Relaxed structures: LaAuCuGa2

Films of LaAuCuGa2 with (110) faces were cut to different thicknesses. Each has the bulk's composition, and bare surfaces. Indices refer to the conventional cell of the ordered crystal (Cmme). On the tetragonal axes of the simpler crystal in which Cu and Ga aren't told apart, (110) is of the type {100}. The in-plane lattice was held at the bulk's, and all atoms relaxed.

LaAuCuGa2 (P4/nmm), relaxed in r2SCAN+rVV10:
{"group": "P4/nmm", "origin": 2, "cell": {"a": 4.335, "c": 10.203}, "sites": [["Au", "2a", 0.25, 0.75, 0], ["Cu", "2c", 0.25, 0.25, 0.6195], ["Ga", "2b", 0.25, 0.75, 0.5], ["Ga", "2c", 0.25, 0.25, 0.8547], ["La", "2c", 0.25, 0.25, 0.2571]]}

The (110) surface of LaAuCuGa2 (P4/nmm), 4.3 Å film, relaxed in r2SCAN:
10
Lattice="10.2421 0 0 0 4.3569 0 0 0 15.1686" pbc="T T F"
Ga 8.807 2.217 6.259
Ga 5.018 0.038 6.448
Au 10.118 0.038 6.58
Cu 6.364 2.217 6.551
La 2.664 2.217 6.809
La 7.578 0.038 8.36
Cu 3.879 0.038 8.618
Au 0.124 2.217 8.589
Ga 5.224 2.217 8.721
Ga 1.435 0.038 8.91

The (110) surface of LaAuCuGa2 (P4/nmm), 4.3 Å film, relaxed in PBEsol:
10
Lattice="10.1434 0 0 0 4.3183 0 0 0 15.1686" pbc="T T F"
Ga 8.704 2.197 6.233
Ga 4.96 0.038 6.433
Cu 6.266 2.197 6.529
Au 10.067 0.038 6.594
La 2.61 2.197 6.878
La 7.533 0.038 8.29
Cu 3.878 0.038 8.639
Au 0.076 2.197 8.575
Ga 5.183 2.197 8.735
Ga 1.439 0.038 8.935

The (110) surface of LaAuCuGa2 (P4/nmm), 4.3 Å film, relaxed in r2SCAN+rVV10:
10
Lattice="10.2028 0 0 0 4.335 0 0 0 15.1686" pbc="T T F"
Ga 8.776 2.206 6.25
Ga 4.998 0.038 6.455
Cu 6.34 2.206 6.547
Au 10.101 0.038 6.582
La 2.637 2.206 6.805
La 7.565 0.038 8.363
Cu 3.863 0.038 8.621
Au 0.102 2.206 8.586
Ga 5.205 2.206 8.714
Ga 1.427 0.038 8.918

The (110) surface of LaAuCuGa2 (P4/nmm), 6.5 Å film, relaxed in r2SCAN:
15
Lattice="10.2421 0 0 0 4.3569 0 0 0 17.3371" pbc="T T F"
Ga 8.814 2.224 6.405
Ga 5.094 0.046 6.487
La 2.588 2.224 6.522
Au 10.218 0.046 6.57
Cu 6.343 2.224 6.609
Ga 1.538 0.046 8.669
Cu 3.883 0.046 8.669
La 7.674 0.046 8.669
Au 0.037 2.224 8.669
Ga 5.033 2.224 8.669
Cu 6.343 2.224 10.728
Ga 5.094 0.046 10.85
Au 10.218 0.046 10.767
La 2.588 2.224 10.815
Ga 8.814 2.224 10.932

The (110) surface of LaAuCuGa2 (P4/nmm), 6.5 Å film, relaxed in PBEsol:
15
Lattice="10.1434 0 0 0 4.3183 0 0 0 17.3371" pbc="T T F"
Ga 8.704 2.205 6.425
Ga 5.049 0.045 6.477
Au 10.12 0.045 6.608
La 2.563 2.205 6.552
Cu 6.266 2.205 6.599
Ga 1.549 0.045 8.669
Cu 3.873 0.045 8.669
La 7.599 0.045 8.669
Au 0.046 2.205 8.669
Ga 4.997 2.205 8.669
Au 10.12 0.045 10.729
Cu 6.266 2.205 10.738
La 2.563 2.205 10.785
Ga 5.049 0.045 10.86
Ga 8.704 2.205 10.912

The (110) surface of LaAuCuGa2 (P4/nmm), 6.5 Å film, relaxed in r2SCAN+rVV10:
15
Lattice="10.2028 0 0 0 4.335 0 0 0 17.3371" pbc="T T F"
Ga 8.785 2.213 6.399
Ga 5.071 0.046 6.491
La 2.568 2.213 6.514
Au 10.185 0.046 6.579
Cu 6.321 2.213 6.612
Ga 1.535 0.046 8.669
Cu 3.869 0.046 8.669
La 7.646 0.046 8.669
Au 0.033 2.213 8.669
Ga 5.013 2.213 8.669
Cu 6.321 2.213 10.725
Ga 5.071 0.046 10.846
Au 10.185 0.046 10.759
La 2.568 2.213 10.823
Ga 8.785 2.213 10.938

The (110) surface of LaAuCuGa2 (P4/nmm), 8.7 Å film, relaxed in r2SCAN:
20
Lattice="10.2421 0 0 0 4.3569 0 0 0 19.5057" pbc="T T F"
Ga 8.855 2.232 6.386
Ga 5.022 0.054 6.503
Cu 6.333 2.232 6.537
Au 10.241 0.054 6.587
La 2.645 2.232 6.595
La 7.614 0.054 8.518
Ga 1.533 0.054 8.729
Cu 3.902 0.054 8.735
Au 0.033 2.232 8.702
Ga 5.084 2.232 8.658
Ga 5.159 0.054 10.848
Au 10.209 0.054 10.804
Cu 6.34 2.232 10.77
Ga 8.709 2.232 10.777
La 2.628 2.232 10.988
La 7.597 0.054 12.911
Au 0.001 2.232 12.918
Cu 3.909 0.054 12.968
Ga 5.22 2.232 13.002
Ga 1.387 0.054 13.119

The (110) surface of LaAuCuGa2 (P4/nmm), 8.7 Å film, relaxed in PBEsol:
20
Lattice="10.1434 0 0 0 4.3183 0 0 0 19.5057" pbc="T T F"
Ga 8.753 2.212 6.416
Ga 4.979 0.053 6.505
Au 0.008 0.053 6.631
La 2.607 2.212 6.628
Cu 6.26 2.212 6.554
La 7.541 0.053 8.524
Ga 1.535 0.053 8.747
Cu 3.875 0.053 8.726
Au 0.039 2.212 8.712
Ga 5.032 2.212 8.677
Ga 5.112 0.053 10.829
Au 10.104 0.053 10.794
Cu 6.269 2.212 10.78
Ga 8.609 2.212 10.759
La 2.602 2.212 10.982
La 7.536 0.053 12.877
Au 10.136 2.212 12.875
Cu 3.884 0.053 12.952
Ga 5.165 2.212 13
Ga 1.391 0.053 13.089

The (110) surface of LaAuCuGa2 (P4/nmm), 8.7 Å film, relaxed in r2SCAN+rVV10:
20
Lattice="10.2028 0 0 0 4.335 0 0 0 19.5057" pbc="T T F"
Ga 8.824 2.221 6.393
Ga 5.004 0.053 6.514
Cu 6.313 2.221 6.542
Au 0.008 0.053 6.61
La 2.626 2.221 6.594
La 7.585 0.053 8.524
Ga 1.535 0.053 8.739
Cu 3.891 0.053 8.74
Au 0.033 2.221 8.708
Ga 5.063 2.221 8.658
Ga 5.14 0.053 10.848
Au 10.169 0.053 10.798
Cu 6.311 2.221 10.766
Ga 8.668 2.221 10.767
La 2.618 2.221 10.982
La 7.577 0.053 12.912
Au 10.194 2.221 12.896
Cu 3.89 0.053 12.964
Ga 5.199 2.221 12.992
Ga 1.379 0.053 13.113
